Relaxed structures: Nb2Si3C5

In Nb2Si3C5, one C atom in 20 (site 3 of 5) was replaced by B, N or Ge. All runs used one cell of 40 atoms, in which the atoms and the lattice relaxed.

Nb2Si3C5 (P3m1), relaxed in BEEF-vdW (VASP):
{"group": "P3m1", "cell": {"a": 3.179, "c": 13.709}, "sites": [["C", "1a", 0, 0, 0.6405], ["C", "1b", "1/3", "2/3", 0.051], ["C", "1b", "1/3", "2/3", 0.4592], ["C", "1c", "2/3", "1/3", 0.2341], ["C", "1c", "2/3", "1/3", 0.8692], ["Nb", "1a", 0, 0, 0.8], ["Nb", "1c", "2/3", "1/3", 0.3932], ["Si", "1b", "1/3", "2/3", 0.1925], ["Si", "1b", "1/3", "2/3", 0.6018], ["Si", "1c", "2/3", "1/3", 0.0083]]}

Nb2Si3C5 (P3m1), relaxed in HSE06 (our DFT code):
{"group": "P3m1", "cell": {"a": 3.168, "c": 13.577}, "sites": [["C", "1a", 0, 0, 0.6405], ["C", "1b", "1/3", "2/3", 0.0509], ["C", "1b", "1/3", "2/3", 0.4579], ["C", "1c", "2/3", "1/3", 0.2349], ["C", "1c", "2/3", "1/3", 0.8681], ["Nb", "1a", 0, 0, 0.8005], ["Nb", "1c", "2/3", "1/3", 0.3941], ["Si", "1b", "1/3", "2/3", 0.1926], ["Si", "1b", "1/3", "2/3", 0.6022], ["Si", "1c", "2/3", "1/3", 0.0083]]}

Nb2Si3C5 (P3m1), relaxed in HSEsol+SOC (our DFT code):
{"group": "P3m1", "cell": {"a": 3.154, "c": 13.52}, "sites": [["C", "1a", 0, 0, 0.6406], ["C", "1b", "1/3", "2/3", 0.235], ["C", "1b", "1/3", "2/3", 0.868], ["C", "1c", "2/3", "1/3", 0.051], ["C", "1c", "2/3", "1/3", 0.458], ["Nb", "1a", 0, 0, 0.8003], ["Nb", "1b", "1/3", "2/3", 0.394], ["Si", "1b", "1/3", "2/3", 0.0083], ["Si", "1c", "2/3", "1/3", 0.1927], ["Si", "1c", "2/3", "1/3", 0.6022]]}

B substituting for C (site 3 of 5) in Nb2Si3C5 (P3m1), 1 in 20, relaxed in r2SCAN (our DFT code):
{"group": "P3m1", "cell": {"a": 6.356, "c": 13.685}, "sites": [["B", "1a", 0, 0, 0.8631], ["C", "1a", 0, 0, 0.2355], ["C", "1b", "1/3", "2/3", 0.0515], ["C", "1b", "1/3", "2/3", 0.458], ["C", "1c", "2/3", "1/3", 0.6416], ["C", "3d", 0.0002, 0.5001, 0.2352], ["C", "3d", 0.1668, 0.3336, 0.639], ["C", "3d", 0.3333, 0.1666, 0.4589], ["C", "3d", 0.334, 0.167, 0.0527], ["C", "3d", 0.5012, 0.0023, 0.8702], ["Nb", "1a", 0, 0, 0.3945], ["Nb", "1c", "2/3", "1/3", 0.8039], ["Nb", "3d", 0.1728, 0.3456, 0.7967], ["Nb", "3d", 0.5002, 0.0005, 0.3938], ["Si", "1a", 0, 0, 0.0103], ["Si", "1b", "1/3", "2/3", 0.1927], ["Si", "1b", "1/3", "2/3", 0.6], ["Si", "3d", 0.3334, 0.1667, 0.1933], ["Si", "3d", 0.3343, 0.1671, 0.6006], ["Si", "3d", 0.5006, 0.0012, 0.0091]]}

B substituting for C (site 3 of 5) in Nb2Si3C5 (P3m1), 1 in 20, relaxed in PBEsol (our DFT code):
{"group": "P3m1", "cell": {"a": 6.33, "c": 13.65}, "sites": [["B", "1a", 0, 0, 0.8633], ["C", "1a", 0, 0, 0.2359], ["C", "1b", "1/3", "2/3", 0.0516], ["C", "1b", "1/3", "2/3", 0.458], ["C", "1c", "2/3", "1/3", 0.6418], ["C", "3d", 0.0002, 0.5001, 0.2356], ["C", "3d", 0.1667, 0.3335, 0.6392], ["C", "3d", 0.3335, 0.1668, 0.4587], ["C", "3d", 0.334, 0.167, 0.0529], ["C", "3d", 0.5011, 0.0022, 0.8699], ["Nb", "1a", 0, 0, 0.394], ["Nb", "1c", "2/3", "1/3", 0.8029], ["Nb", "3d", 0.173, 0.3459, 0.796], ["Nb", "3d", 0.5001, 0.0001, 0.3933], ["Si", "1a", 0, 0, 0.0109], ["Si", "1b", "1/3", "2/3", 0.1932], ["Si", "1b", "1/3", "2/3", 0.6002], ["Si", "3d", 0.3335, 0.1667, 0.1938], ["Si", "3d", 0.3346, 0.1673, 0.6008], ["Si", "3d", 0.5006, 0.0011, 0.0092]]}

B substituting for C (site 3 of 5) in Nb2Si3C5 (P3m1), 1 in 20, relaxed in BEEF-vdW (VASP):
{"group": "P3m1", "cell": {"a": 6.364, "c": 13.755}, "sites": [["B", "1a", 0, 0, 0.8639], ["C", "1a", 0, 0, 0.2353], ["C", "1b", "1/3", "2/3", 0.0516], ["C", "1b", "1/3", "2/3", 0.4583], ["C", "1c", "2/3", "1/3", 0.6415], ["C", "3d", 0.0002, 0.5001, 0.235], ["C", "3d", 0.1668, 0.3335, 0.6389], ["C", "3d", 0.3334, 0.1667, 0.4591], ["C", "3d", 0.334, 0.167, 0.0528], ["C", "3d", 0.5011, 0.0021, 0.8706], ["Nb", "1a", 0, 0, 0.3939], ["Nb", "1c", "2/3", "1/3", 0.8037], ["Nb", "3d", 0.1729, 0.3458, 0.7963], ["Nb", "3d", 0.5002, 0.0004, 0.3932], ["Si", "1a", 0, 0, 0.0106], ["Si", "1b", "1/3", "2/3", 0.1929], ["Si", "1b", "1/3", "2/3", 0.6001], ["Si", "3d", 0.3334, 0.1667, 0.1934], ["Si", "3d", 0.3346, 0.1673, 0.6008], ["Si", "3d", 0.5005, 0.0011, 0.0093]]}

B substituting for C (site 3 of 5) in Nb2Si3C5 (P3m1), 1 in 20, relaxed in r2SCAN+rVV10 (our DFT code):
{"group": "P3m1", "cell": {"a": 6.346, "c": 13.669}, "sites": [["B", "1a", 0, 0, 0.8631], ["C", "1a", 0, 0, 0.2355], ["C", "1b", "1/3", "2/3", 0.0515], ["C", "1b", "1/3", "2/3", 0.4582], ["C", "1c", "2/3", "1/3", 0.6417], ["C", "3d", 0.0002, 0.5001, 0.2352], ["C", "3d", 0.1668, 0.3336, 0.6389], ["C", "3d", 0.3333, 0.1667, 0.4591], ["C", "3d", 0.334, 0.167, 0.0527], ["C", "3d", 0.5011, 0.0022, 0.8703], ["Nb", "1a", 0, 0, 0.3943], ["Nb", "1c", "2/3", "1/3", 0.8038], ["Nb", "3d", 0.1728, 0.3456, 0.7966], ["Nb", "3d", 0.5002, 0.0004, 0.3937], ["Si", "1a", 0, 0, 0.0103], ["Si", "1b", "1/3", "2/3", 0.1928], ["Si", "1b", "1/3", "2/3", 0.6], ["Si", "3d", 0.3334, 0.1667, 0.1933], ["Si", "3d", 0.3343, 0.1672, 0.6007], ["Si", "3d", 0.5006, 0.0011, 0.0091]]}

B substituting for C (site 3 of 5) in Nb2Si3C5 (P3m1), 1 in 20, relaxed in HSE06 (our DFT code):
{"group": "P3m1", "cell": {"a": 6.345, "c": 13.611}, "sites": [["B", "1a", 0, 0, 0.8627], ["C", "1a", 0, 0, 0.236], ["C", "1b", "1/3", "2/3", 0.0514], ["C", "1b", "1/3", "2/3", 0.4568], ["C", "1c", "2/3", "1/3", 0.6416], ["C", "3d", 0.0002, 0.5001, 0.2359], ["C", "3d", 0.1669, 0.3338, 0.6391], ["C", "3d", 0.3331, 0.1665, 0.4578], ["C", "3d", 0.334, 0.167, 0.0527], ["C", "3d", 0.5011, 0.0022, 0.8691], ["Nb", "1a", 0, 0, 0.395], ["Nb", "1c", "2/3", "1/3", 0.8036], ["Nb", "3d", 0.1724, 0.3447, 0.7968], ["Nb", "3d", 0.5003, 0.0006, 0.3944], ["Si", "1a", 0, 0, 0.0109], ["Si", "1b", "1/3", "2/3", 0.1931], ["Si", "1b", "1/3", "2/3", 0.6001], ["Si", "3d", 0.3335, 0.1668, 0.1937], ["Si", "3d", 0.3341, 0.1671, 0.6009], ["Si", "3d", 0.5006, 0.0012, 0.0093]]}

B substituting for C (site 3 of 5) in Nb2Si3C5 (P3m1), 1 in 20, relaxed in HSEsol+SOC (our DFT code):
{"group": "P3m1", "cell": {"a": 6.318, "c": 13.553}, "sites": [["B", "1a", 0, 0, 0.8625], ["C", "1a", 0, 0, 0.2361], ["C", "1b", "1/3", "2/3", 0.0514], ["C", "1b", "1/3", "2/3", 0.457], ["C", "1c", "2/3", "1/3", 0.6416], ["C", "3d", 0.0001, 0.5001, 0.236], ["C", "3d", 0.1668, 0.3337, 0.6391], ["C", "3d", 0.3332, 0.1666, 0.4578], ["C", "3d", 0.334, 0.167, 0.0527], ["C", "3d", 0.5012, 0.0023, 0.8691], ["Nb", "1a", 0, 0, 0.3949], ["Nb", "1c", "2/3", "1/3", 0.8033], ["Nb", "3d", 0.1725, 0.345, 0.7965], ["Nb", "3d", 0.5002, 0.0004, 0.3943], ["Si", "1a", 0, 0, 0.011], ["Si", "1b", "1/3", "2/3", 0.1933], ["Si", "1b", "1/3", "2/3", 0.6002], ["Si", "3d", 0.3335, 0.1668, 0.1939], ["Si", "3d", 0.3342, 0.1671, 0.6009], ["Si", "3d", 0.5006, 0.0012, 0.0093]]}

N substituting for C (site 3 of 5) in Nb2Si3C5 (P3m1), 1 in 20, relaxed in r2SCAN (our DFT code):
{"group": "P3m1", "cell": {"a": 6.339, "c": 13.625}, "sites": [["C", "1a", 0, 0, 0.2331], ["C", "1b", "1/3", "2/3", 0.0501], ["C", "1b", "1/3", "2/3", 0.4599], ["C", "1c", "2/3", "1/3", 0.6407], ["C", "3d", 0.0001, 0.5001, 0.2337], ["C", "3d", 0.009, 0.5045, 0.8656], ["C", "3d", 0.1673, 0.3346, 0.6409], ["C", "3d", 0.3349, 0.1674, 0.0498], ["C", "3d", 0.3349, 0.1675, 0.4591], ["N", "1a", 0, 0, 0.8825], ["Nb", "1a", 0, 0, 0.3935], ["Nb", "1c", "2/3", "1/3", 0.799], ["Nb", "3d", 0.0015, 0.5007, 0.3938], ["Nb", "3d", 0.1564, 0.3129, 0.8012], ["Si", "1a", 0, 0, 0.0128], ["Si", "1b", "1/3", "2/3", 0.192], ["Si", "1b", "1/3", "2/3", 0.6009], ["Si", "3d", 0.0026, 0.5013, 0.006], ["Si", "3d", 0.3325, 0.1662, 0.6032], ["Si", "3d", 0.3348, 0.1674, 0.192]]}

N substituting for C (site 3 of 5) in Nb2Si3C5 (P3m1), 1 in 20, relaxed in PBEsol (our DFT code):
{"group": "P3m1", "cell": {"a": 6.313, "c": 13.587}, "sites": [["C", "1a", 0, 0, 0.2334], ["C", "1b", "1/3", "2/3", 0.0503], ["C", "1b", "1/3", "2/3", 0.4594], ["C", "1c", "2/3", "1/3", 0.6413], ["C", "3d", 0.0002, 0.5001, 0.234], ["C", "3d", 0.0076, 0.5038, 0.8656], ["C", "3d", 0.1672, 0.3344, 0.6413], ["C", "3d", 0.3341, 0.1671, 0.459], ["C", "3d", 0.3348, 0.1674, 0.0499], ["N", "1a", 0, 0, 0.8808], ["Nb", "1a", 0, 0, 0.393], ["Nb", "1c", "2/3", "1/3", 0.7991], ["Nb", "3d", 0.0008, 0.5004, 0.3932], ["Nb", "3d", 0.1579, 0.3158, 0.8005], ["Si", "1a", 0, 0, 0.0124], ["Si", "1b", "1/3", "2/3", 0.1925], ["Si", "1b", "1/3", "2/3", 0.6015], ["Si", "3d", 0.0021, 0.5011, 0.0064], ["Si", "3d", 0.3326, 0.1663, 0.6029], ["Si", "3d", 0.3346, 0.1673, 0.1925]]}

N substituting for C (site 3 of 5) in Nb2Si3C5 (P3m1), 1 in 20, relaxed in BEEF-vdW (VASP):
{"group": "P3m1", "cell": {"a": 6.347, "c": 13.695}, "sites": [["C", "1a", 0, 0, 0.2328], ["C", "1b", "1/3", "2/3", 0.0502], ["C", "1b", "1/3", "2/3", 0.4597], ["C", "1c", "2/3", "1/3", 0.6409], ["C", "3d", 0.0002, 0.5001, 0.2335], ["C", "3d", 0.0074, 0.5037, 0.8662], ["C", "3d", 0.1673, 0.3346, 0.6408], ["C", "3d", 0.3343, 0.1671, 0.4594], ["C", "3d", 0.3347, 0.1674, 0.05], ["N", "1a", 0, 0, 0.8821], ["Nb", "1a", 0, 0, 0.3929], ["Nb", "1c", "2/3", "1/3", 0.7991], ["Nb", "3d", 0.0009, 0.5004, 0.3931], ["Nb", "3d", 0.1575, 0.3151, 0.8007], ["Si", "1a", 0, 0, 0.0126], ["Si", "1b", "1/3", "2/3", 0.1921], ["Si", "1b", "1/3", "2/3", 0.6014], ["Si", "3d", 0.0021, 0.5011, 0.0064], ["Si", "3d", 0.3325, 0.1663, 0.603], ["Si", "3d", 0.3346, 0.1673, 0.1922]]}

N substituting for C (site 3 of 5) in Nb2Si3C5 (P3m1), 1 in 20, relaxed in r2SCAN+rVV10 (our DFT code):
{"group": "P3m1", "cell": {"a": 6.329, "c": 13.607}, "sites": [["C", "1a", 0, 0, 0.2331], ["C", "1b", "1/3", "2/3", 0.0501], ["C", "1b", "1/3", "2/3", 0.4595], ["C", "1c", "2/3", "1/3", 0.6408], ["C", "3d", 0.0002, 0.5001, 0.2337], ["C", "3d", 0.0093, 0.5046, 0.8656], ["C", "3d", 0.1674, 0.3348, 0.6408], ["C", "3d", 0.3346, 0.1673, 0.4594], ["C", "3d", 0.3349, 0.1675, 0.0498], ["N", "1a", 0, 0, 0.8825], ["Nb", "1a", 0, 0, 0.3935], ["Nb", "1c", "2/3", "1/3", 0.799], ["Nb", "3d", 0.0008, 0.5004, 0.3936], ["Nb", "3d", 0.1564, 0.3128, 0.8011], ["Si", "1a", 0, 0, 0.0128], ["Si", "1b", "1/3", "2/3", 0.192], ["Si", "1b", "1/3", "2/3", 0.6007], ["Si", "3d", 0.0025, 0.5012, 0.006], ["Si", "3d", 0.3325, 0.1662, 0.6032], ["Si", "3d", 0.3347, 0.1674, 0.192]]}

N substituting for C (site 3 of 5) in Nb2Si3C5 (P3m1), 1 in 20, relaxed in HSE06 (our DFT code):
{"group": "P3m1", "cell": {"a": 6.325, "c": 13.562}, "sites": [["C", "1a", 0, 0, 0.2336], ["C", "1b", "1/3", "2/3", 0.0499], ["C", "1b", "1/3", "2/3", 0.4593], ["C", "1c", "2/3", "1/3", 0.6412], ["C", "3d", 0.0003, 0.5001, 0.2341], ["C", "3d", 0.0119, 0.506, 0.8642], ["C", "3d", 0.1673, 0.3347, 0.6411], ["C", "3d", 0.3355, 0.1677, 0.0498], ["C", "3d", 0.3363, 0.1681, 0.4581], ["N", "1a", 0, 0, 0.8833], ["Nb", "1a", 0, 0, 0.3939], ["Nb", "1c", "2/3", "1/3", 0.7986], ["Nb", "3d", 0.0025, 0.5012, 0.394], ["Nb", "3d", 0.1548, 0.3095, 0.8015], ["Si", "1a", 0, 0, 0.0139], ["Si", "1b", "1/3", "2/3", 0.1922], ["Si", "1b", "1/3", "2/3", 0.6006], ["Si", "3d", 0.0031, 0.5015, 0.0059], ["Si", "3d", 0.3321, 0.166, 0.6036], ["Si", "3d", 0.3349, 0.1674, 0.1923]]}

N substituting for C (site 3 of 5) in Nb2Si3C5 (P3m1), 1 in 20, relaxed in HSEsol+SOC (our DFT code):
{"group": "P3m1", "cell": {"a": 6.298, "c": 13.502}, "sites": [["C", "1a", 0, 0, 0.2337], ["C", "1b", "1/3", "2/3", 0.0499], ["C", "1b", "1/3", "2/3", 0.4592], ["C", "1c", "2/3", "1/3", 0.6413], ["C", "3d", 0.0003, 0.5001, 0.2342], ["C", "3d", 0.012, 0.506, 0.8641], ["C", "3d", 0.1673, 0.3347, 0.6412], ["C", "3d", 0.3355, 0.1678, 0.0497], ["C", "3d", 0.3361, 0.1681, 0.4582], ["N", "1a", 0, 0, 0.883], ["Nb", "1a", 0, 0, 0.3939], ["Nb", "1c", "2/3", "1/3", 0.7986], ["Nb", "3d", 0.0023, 0.5011, 0.394], ["Nb", "3d", 0.1548, 0.3096, 0.8013], ["Si", "1a", 0, 0, 0.0139], ["Si", "1b", "1/3", "2/3", 0.1923], ["Si", "1b", "1/3", "2/3", 0.6007], ["Si", "3d", 0.003, 0.5015, 0.0059], ["Si", "3d", 0.3322, 0.1661, 0.6036], ["Si", "3d", 0.3349, 0.1674, 0.1924]]}

Ge substituting for C (site 3 of 5) in Nb2Si3C5 (P3m1), 1 in 20, relaxed in r2SCAN (our DFT code):
{"group": "P3m1", "cell": {"a": 6.364, "c": 13.94}, "sites": [["C", "1a", 0, 0, 0.2344], ["C", "1b", "1/3", "2/3", 0.0536], ["C", "1b", "1/3", "2/3", 0.4549], ["C", "1c", "2/3", "1/3", 0.6398], ["C", "3d", 0.002, 0.501, 0.2373], ["C", "3d", 0.1667, 0.3334, 0.6315], ["C", "3d", 0.332, 0.166, 0.4573], ["C", "3d", 0.3399, 0.1699, 0.0584], ["C", "3d", 0.5025, 0.005, 0.8731], ["Ge", "1a", 0, 0, 0.875], ["Nb", "1a", 0, 0, 0.3923], ["Nb", "1c", "2/3", "1/3", 0.8089], ["Nb", "3d", 0.1893, 0.3787, 0.785], ["Nb", "3d", 0.5006, 0.0013, 0.3927], ["Si", "1a", 0, 0, 0.0379], ["Si", "1b", "1/3", "2/3", 0.1933], ["Si", "1b", "1/3", "2/3", 0.5941], ["Si", "3d", 0.0003, 0.5002, 0.0099], ["Si", "3d", 0.3357, 0.1679, 0.5965], ["Si", "3d", 0.3381, 0.169, 0.1969]]}

Ge substituting for C (site 3 of 5) in Nb2Si3C5 (P3m1), 1 in 20, relaxed in PBEsol (our DFT code):
{"group": "P3m1", "cell": {"a": 6.331, "c": 13.906}, "sites": [["C", "1a", 0, 0, 0.2323], ["C", "1b", "1/3", "2/3", 0.0532], ["C", "1b", "1/3", "2/3", 0.4545], ["C", "1c", "2/3", "1/3", 0.6399], ["C", "3d", 0.0028, 0.5014, 0.2376], ["C", "3d", 0.1667, 0.3334, 0.6316], ["C", "3d", 0.3309, 0.1654, 0.4571], ["C", "3d", 0.3417, 0.1708, 0.0584], ["C", "3d", 0.5018, 0.0036, 0.8722], ["Ge", "1a", 0, 0, 0.8798], ["Nb", "1a", 0, 0, 0.3909], ["Nb", "1c", "2/3", "1/3", 0.807], ["Nb", "3d", 0.1877, 0.3754, 0.784], ["Nb", "3d", 0.5009, 0.0018, 0.3923], ["Si", "1a", 0, 0, 0.0446], ["Si", "1b", "1/3", "2/3", 0.1931], ["Si", "1b", "1/3", "2/3", 0.5942], ["Si", "3d", 0.0004, 0.5002, 0.0092], ["Si", "3d", 0.3362, 0.1681, 0.5969], ["Si", "3d", 0.3396, 0.1698, 0.1977]]}

Ge substituting for C (site 3 of 5) in Nb2Si3C5 (P3m1), 1 in 20, relaxed in BEEF-vdW (VASP):
{"group": "P3m1", "cell": {"a": 6.367, "c": 14.037}, "sites": [["C", "1a", 0, 0, 0.2334], ["C", "1b", "1/3", "2/3", 0.0539], ["C", "1b", "1/3", "2/3", 0.455], ["C", "1c", "2/3", "1/3", 0.6389], ["C", "3d", 0.0024, 0.5012, 0.2372], ["C", "3d", 0.1665, 0.333, 0.6309], ["C", "3d", 0.3318, 0.1659, 0.4572], ["C", "3d", 0.3408, 0.1704, 0.0589], ["C", "3d", 0.5022, 0.0044, 0.8738], ["Ge", "1a", 0, 0, 0.8779], ["Nb", "1a", 0, 0, 0.3912], ["Nb", "1c", "2/3", "1/3", 0.8087], ["Nb", "3d", 0.1893, 0.3786, 0.7837], ["Nb", "3d", 0.5007, 0.0014, 0.3919], ["Si", "1a", 0, 0, 0.0412], ["Si", "1b", "1/3", "2/3", 0.1933], ["Si", "1b", "1/3", "2/3", 0.5941], ["Si", "3d", 0.0006, 0.5003, 0.01], ["Si", "3d", 0.3362, 0.1681, 0.5965], ["Si", "3d", 0.3385, 0.1693, 0.1973]]}

Ge substituting for C (site 3 of 5) in Nb2Si3C5 (P3m1), 1 in 20, relaxed in r2SCAN+rVV10 (our DFT code):
{"group": "P3m1", "cell": {"a": 6.353, "c": 13.923}, "sites": [["C", "1a", 0, 0, 0.2341], ["C", "1b", "1/3", "2/3", 0.0535], ["C", "1b", "1/3", "2/3", 0.4549], ["C", "1c", "2/3", "1/3", 0.6399], ["C", "3d", 0.0021, 0.5011, 0.2373], ["C", "3d", 0.1667, 0.3334, 0.6315], ["C", "3d", 0.3319, 0.1659, 0.4574], ["C", "3d", 0.3401, 0.1701, 0.0584], ["C", "3d", 0.5023, 0.0046, 0.8731], ["Ge", "1a", 0, 0, 0.8757], ["Nb", "1a", 0, 0, 0.3921], ["Nb", "1c", "2/3", "1/3", 0.8086], ["Nb", "3d", 0.1889, 0.3778, 0.7848], ["Nb", "3d", 0.5007, 0.0014, 0.3926], ["Si", "1a", 0, 0, 0.0386], ["Si", "1b", "1/3", "2/3", 0.1932], ["Si", "1b", "1/3", "2/3", 0.594], ["Si", "3d", 0.0004, 0.5002, 0.0098], ["Si", "3d", 0.3358, 0.1679, 0.5966], ["Si", "3d", 0.3383, 0.1691, 0.197]]}

Ge substituting for C (site 3 of 5) in Nb2Si3C5 (P3m1), 1 in 20, relaxed in HSE06 (our DFT code):
{"group": "P3m1", "cell": {"a": 6.353, "c": 13.858}, "sites": [["C", "1a", 0, 0, 0.2334], ["C", "1b", "1/3", "2/3", 0.0531], ["C", "1b", "1/3", "2/3", 0.454], ["C", "1c", "2/3", "1/3", 0.6398], ["C", "3d", 0.0023, 0.5011, 0.2378], ["C", "3d", 0.1668, 0.3335, 0.632], ["C", "3d", 0.331, 0.1655, 0.4564], ["C", "3d", 0.3407, 0.1703, 0.0581], ["C", "3d", 0.5022, 0.0045, 0.8714], ["Ge", "1a", 0, 0, 0.8767], ["Nb", "1a", 0, 0, 0.3925], ["Nb", "1c", "2/3", "1/3", 0.8083], ["Nb", "3d", 0.188, 0.376, 0.7852], ["Nb", "3d", 0.5008, 0.0017, 0.3933], ["Si", "1a", 0, 0, 0.0415], ["Si", "1b", "1/3", "2/3", 0.1934], ["Si", "1b", "1/3", "2/3", 0.5944], ["Si", "3d", 0.0003, 0.5002, 0.0095], ["Si", "3d", 0.3358, 0.1679, 0.5966], ["Si", "3d", 0.339, 0.1695, 0.1973]]}

Ge substituting for C (site 3 of 5) in Nb2Si3C5 (P3m1), 1 in 20, relaxed in HSEsol+SOC (our DFT code):
{"group": "P3m1", "cell": {"a": 6.324, "c": 13.799}, "sites": [["C", "1a", 0, 0, 0.2331], ["C", "1b", "1/3", "2/3", 0.053], ["C", "1b", "1/3", "2/3", 0.4544], ["C", "1c", "2/3", "1/3", 0.6399], ["C", "3d", 0.0024, 0.5012, 0.2378], ["C", "3d", 0.1668, 0.3335, 0.6321], ["C", "3d", 0.3311, 0.1655, 0.4563], ["C", "3d", 0.341, 0.1705, 0.058], ["C", "3d", 0.5019, 0.0039, 0.8711], ["Ge", "1a", 0, 0, 0.8778], ["Nb", "1a", 0, 0, 0.3921], ["Nb", "1c", "2/3", "1/3", 0.8079], ["Nb", "3d", 0.1873, 0.3745, 0.7849], ["Nb", "3d", 0.5006, 0.0012, 0.3933], ["Si", "1a", 0, 0, 0.0427], ["Si", "1b", "1/3", "2/3", 0.1934], ["Si", "1b", "1/3", "2/3", 0.5944], ["Si", "3d", 0.0004, 0.5002, 0.0093], ["Si", "3d", 0.336, 0.168, 0.5968], ["Si", "3d", 0.3394, 0.1697, 0.1974]]}
